Relaxed structures: YScGa2O6

Biaxial strain was applied to YScGa2O6 in the (10-10) plane. Positive strain is tensile. The atoms and the rest of the lattice relaxed, so that the only stress is the imposed one.

YScGa2O6 (P-3m1), -3% biaxial strain in the (10-10) plane, relaxed in r2SCAN (VASP):
{"group": "C2/m", "cell": {"a": 6.083, "b": 3.301, "c": 11.348, "beta": 90.28}, "sites": [["Ga", "4i", 0.1628, 0.5, 0.2432], ["O", "4i", 0.0098, 0, 0.7574], ["O", "4i", 0.1689, 0.5, 0.0782], ["O", "4i", 0.1724, 0.5, 0.4089], ["Sc", "2a", 0, 0, 0], ["Y", "2c", 0, 0, 0.5]]}

YScGa2O6 (P-3m1), -3% biaxial strain in the (10-10) plane, relaxed in PBEsol (VASP):
{"group": "C2/m", "cell": {"a": 6.077, "b": 3.296, "c": 11.284, "beta": 90.28}, "sites": [["Ga", "4i", 0.1621, 0.5, 0.2429], ["O", "4i", 0.0105, 0, 0.7578], ["O", "4i", 0.1689, 0.5, 0.0774], ["O", "4i", 0.1724, 0.5, 0.4094], ["Sc", "2a", 0, 0, 0], ["Y", "2c", 0, 0, 0.5]]}

YScGa2O6 (P-3m1), -1.5% biaxial strain in the (10-10) plane, relaxed in r2SCAN (VASP):
{"group": "C2/m", "cell": {"a": 5.988, "b": 3.352, "c": 11.524, "beta": 90.13}, "sites": [["Ga", "4i", 0.1641, 0.5, 0.2432], ["O", "4i", 0.0056, 0, 0.7574], ["O", "4i", 0.1677, 0.5, 0.079], ["O", "4i", 0.1694, 0.5, 0.4083], ["Sc", "2a", 0, 0, 0], ["Y", "2c", 0, 0, 0.5]]}

YScGa2O6 (P-3m1), -1.5% biaxial strain in the (10-10) plane, relaxed in PBEsol (VASP):
{"group": "C2/m", "cell": {"a": 5.978, "b": 3.347, "c": 11.459, "beta": 90.14}, "sites": [["Ga", "4i", 0.1645, 0.5, 0.243], ["O", "4i", 0.0053, 0, 0.7577], ["O", "4i", 0.1678, 0.5, 0.0781], ["O", "4i", 0.1695, 0.5, 0.4089], ["Sc", "2a", 0, 0, 0], ["Y", "2c", 0, 0, 0.5]]}

YScGa2O6 (P-3m1), +1.5% biaxial strain in the (10-10) plane, relaxed in r2SCAN (VASP):
{"group": "C2/m", "cell": {"a": 5.806, "b": 3.455, "c": 11.874, "beta": 90.13}, "sites": [["Ga", "4i", 0.1692, 0.5, 0.7568], ["O", "4i", 0.0058, 0, 0.7573], ["O", "4i", 0.164, 0.5, 0.5928], ["O", "4i", 0.1656, 0.5, 0.9198], ["Sc", "2a", 0, 0, 0], ["Y", "2c", 0, 0, 0.5]]}

YScGa2O6 (P-3m1), +1.5% biaxial strain in the (10-10) plane, relaxed in PBEsol (VASP):
{"group": "C2/m", "cell": {"a": 5.795, "b": 3.449, "c": 11.808, "beta": 90.14}, "sites": [["Ga", "4i", 0.1689, 0.5, 0.7567], ["O", "4i", 0.0057, 0, 0.7573], ["O", "4i", 0.1638, 0.5, 0.592], ["O", "4i", 0.1655, 0.5, 0.9204], ["Sc", "2a", 0, 0, 0], ["Y", "2c", 0, 0, 0.5]]}

YScGa2O6 (P-3m1), +3% biaxial strain in the (10-10) plane, relaxed in r2SCAN (VASP):
{"group": "C2/m", "cell": {"a": 5.72, "b": 3.506, "c": 12.05, "beta": 90.28}, "sites": [["Ga", "4i", 0.1721, 0.5, 0.7566], ["O", "4i", 0.0123, 0, 0.757], ["O", "4i", 0.1614, 0.5, 0.5931], ["O", "4i", 0.1647, 0.5, 0.9191], ["Sc", "2a", 0, 0, 0], ["Y", "2c", 0, 0, 0.5]]}

YScGa2O6 (P-3m1), +3% biaxial strain in the (10-10) plane, relaxed in PBEsol (VASP):
{"group": "C2/m", "cell": {"a": 5.709, "b": 3.5, "c": 11.982, "beta": 90.28}, "sites": [["Ga", "4i", 0.1714, 0.5, 0.7565], ["O", "4i", 0.0116, 0, 0.757], ["O", "4i", 0.1611, 0.5, 0.5924], ["O", "4i", 0.1644, 0.5, 0.9197], ["Sc", "2a", 0, 0, 0], ["Y", "2c", 0, 0, 0.5]]}

YScGa2O6 (P-3m1), +3% biaxial strain in the (10-10) plane, other dimensions held, relaxed in r2SCAN (VASP):
{"group": "C2/m", "cell": {"a": 5.895, "b": 3.506, "c": 12.05, "beta": 90.0}, "sites": [["Ga", "4i", 0.1694, 0.5, 0.2433], ["O", "4i", 0.0056, 0, 0.2427], ["O", "4i", 0.1643, 0.5, 0.4074], ["O", "4i", 0.1664, 0.5, 0.0804], ["Sc", "2a", 0, 0, 0], ["Y", "2c", 0, 0, 0.5]]}

YScGa2O6 (P-3m1), +3% biaxial strain in the (10-10) plane, other dimensions held, relaxed in PBEsol (VASP):
{"group": "C2/m", "cell": {"a": 5.885, "b": 3.5, "c": 11.982, "beta": 90.0}, "sites": [["Ga", "4i", 0.1694, 0.5, 0.2435], ["O", "4i", 0.0055, 0, 0.2429], ["O", "4i", 0.1642, 0.5, 0.4084], ["O", "4i", 0.1663, 0.5, 0.0798], ["Sc", "2a", 0, 0, 0], ["Y", "2c", 0, 0, 0.5]]}
